Crystal record: Ge2SSe (I-42d)

Ge2SSe was modelled from Cd2SSe (I-42d) by replacing Cd by Ge.

Our DFT code relaxed the cell in r2SCAN, with our DFT code's soft PAW datasets, plane waves to 500 eV, Gaussian smearing of 0.1 eV. A copy was also relaxed with PBEsol (our DFT code), the machine-learned potential PET-OMat-S and r2SCAN+rVV10 (our DFT code).

Computing times, on virtual CPUs of a shared AMD EPYC server
Method | k-points | One run
r2SCAN (our DFT code) | 8×8×8 | 1.7 min on 1 CPU
PBEsol (our DFT code) | 8×8×8 | 81 s on 1 CPU
r2SCAN+rVV10 (our DFT code) | 8×8×8 | 77 s on 1 CPU
TASK (VASP) | 8×8×8 | not given
HSE06 (VASP) | 5×5×5 | not given
PET-OMat-S | n/a | under 1 s on 1 CPU
One run is the wall time to compute the 8-atom cell from scratch, at fixed geometry with those k-points, plus any analysis of its bands, orbitals and charges, which differs between methods.

The cell's proportions changed by 42% as it relaxed. A machine-learned potential finds that this structure, once disturbed, distorts and gains at least 164 meV per atom. The formation energy's elemental references include the S8 molecule. The density of states is a broadened average over interpolated bands, and can be 20% or more from the value at the Fermi level itself.

The crystal is tetragonal (I-42d). Its primitive cell in fractional coordinates:
a, b, c = 8.2, 8.2, 8.2 Å; α, β, γ = 142.33°, 142.33°, 54.33°
S 0.25 0.75 0.5
S 0.5 0.5 0
Se 0.75 0.25 0.5
Se 0 0 0
Ge 0.6005 0.625 0.4755
Ge 0.375 0.8505 0.9755
Ge 0.1495 0.125 0.5245
Ge 0.875 0.3995 0.0245

Property | Method and value
Formation energy (eV/atom) | r2SCAN gives 0.128, PBEsol gives 0.041, PET-OMat-S gives 0.010, r2SCAN+rVV10 gives 0.105
Volume per atom (Å³) | r2SCAN gives 25.57, PBEsol gives 24.24, PET-OMat-S gives 28.61, r2SCAN+rVV10 gives 24.70
Density of states at E_F (states/eV per atom) | r2SCAN gives 0.34, PBEsol gives 0.37, r2SCAN+rVV10 gives 0.35
Highest phonon at Γ (cm⁻¹) | r2SCAN gives 196, PBEsol gives 206, PET-OMat-S gives 177

It has no band gap in r2SCAN. The hybrid HSE06 in our DFT code has no result, as its relaxation didn't settle in 14 steps.

The polar vibrations of monochalcogenides of Ge, Sn or Pb are sensitive to the pseudopotential, the basis and, with a narrow gap or none, the k-mesh. Under one functional, two programs can differ on them by tens of cm⁻¹, and even on whether the cell is stable, so a difference between methods needn't come from the functional. At 0 K, r2SCAN finds it unstable, with imaginary vibration at the zone centre (down to 157i cm⁻¹). In r2SCAN it is unstable against its elements.